Magnetic moments of K3VF7 (P4/mbm)

The starting structure is that of Cs3NiF7 (P4/mbm), with Ni replaced by V, and Cs replaced by K.

VASP relaxed the atoms and the lattice in PBE+U, with PBE PAW potentials (F, K_sv, V_pv), a 520 eV cutoff, Gaussian smearing of 0.05 eV, U = 3.25 eV on V d and 3×3×4 k-points along the computed cell's own vectors. r2SCAN was run once at that geometry, with no U, from the same starting spins. The spins are collinear and spin–orbit coupling is left out, so no moment has an orbital part. An atom's moment is the part within a sphere round it, so the atoms' moments needn't add up to the cell's. In a test, such moments on V to Ni lay typically 0.2 to 0.4 μB from measured ordered moments. In a test, a search of spin orders like the one below ended with antiparallel spins for three in four known antiferromagnets, and with parallel ones for seven in eight ferromagnets.

Computing times, on virtual CPUs of a shared Intel Xeon server
Method | k-points | Work | Runs | Total CPU time
PBE+U (VASP) | 3×3×4 | 1 cell of 22 atoms, relaxed | 4 | 84 min
r2SCAN (VASP) | 3×3×4 | 1 cell of 22 atoms, fixed geometry | 1 | 60 min
A total includes any relaxation, mostly from another method's geometry, and further runs for band edges, spin states, other properties or references, whose cells and meshes can differ.

A machine-learned potential finds that the relaxed structure, once disturbed, distorts and gains about 13 meV per atom or more. The PBE+U formation energy is against the pure elements, each relaxed by the same method but with no U on V. It includes the fitted corrections of Wang et al. (2021) that the Materials Project uses: −0.462 eV for each F and −1.700 eV for each V. In a test on known compounds, such values lay typically 0.05 eV per atom from measured enthalpies, and over 0.18 in one case of ten. It doesn't show whether the crystal is stable against other compounds.

The crystal is tetragonal (P4/mbm). Its 22-atom cell in extended XYZ format, in Å:
22
Lattice="8.089 0 0 0 8.089 0 0 0 5.6921" pbc="T T T"
F 3.116 7.16 4.363
F 4.973 0.929 4.363
F 0.929 3.116 4.363
F 7.16 4.973 4.363
F 3.116 7.16 1.33
F 7.16 4.973 1.33
F 0.929 3.116 1.33
F 4.973 0.929 1.33
F 0 0 2.846
F 4.044 4.044 2.846
F 6.749 2.705 0
F 2.705 1.34 0
F 5.384 6.749 0
F 1.34 5.384 0
K 1.563 5.607 2.846
K 5.607 6.526 2.846
K 2.482 1.563 2.846
K 6.526 2.482 2.846
K 4.044 4.044 0
K 0 0 0
V 0 4.044 0
V 4.044 0 0

Spin moments in μB, in the same order of atoms:
PBE+U: −0.01 −0.01 −0.01 −0.01 −0.01 −0.01 −0.01 −0.01 0.00 0.00 0.01 0.01 0.01 0.01 0.00 0.00 0.00 0.00 0.00 0.00 0.98 0.98
r2SCAN: −0.01 −0.01 −0.01 −0.01 −0.01 −0.01 −0.01 −0.01 0.00 0.00 0.01 0.01 0.01 0.01 0.00 0.00 0.00 0.00 0.00 0.00 0.96 0.96

Net spin moment of the 22-atom cell: PBE+U gives 2.00 μB, r2SCAN gives 2.00 μB
Formation energy: PBE+U gives −3.122 eV/atom
Volume: PBE+U gives 16.93 Å³ per atom

In PBE+U the state given has parallel spins, and a gap at the computed k-points. Its spins started with sizes of 3 μB on V. The crystal was first relaxed from a start with parallel spins, and one other pattern of signs was then tried at that geometry. The first state is the one given. The other had antiparallel spins that cancel, and lay within 1 meV per atom of V of it, above or below. So small a difference leaves the true order open. The relaxation kept the symmetry of the atoms and their starting spins. Any distortions of under 0.02 Å were then averaged out.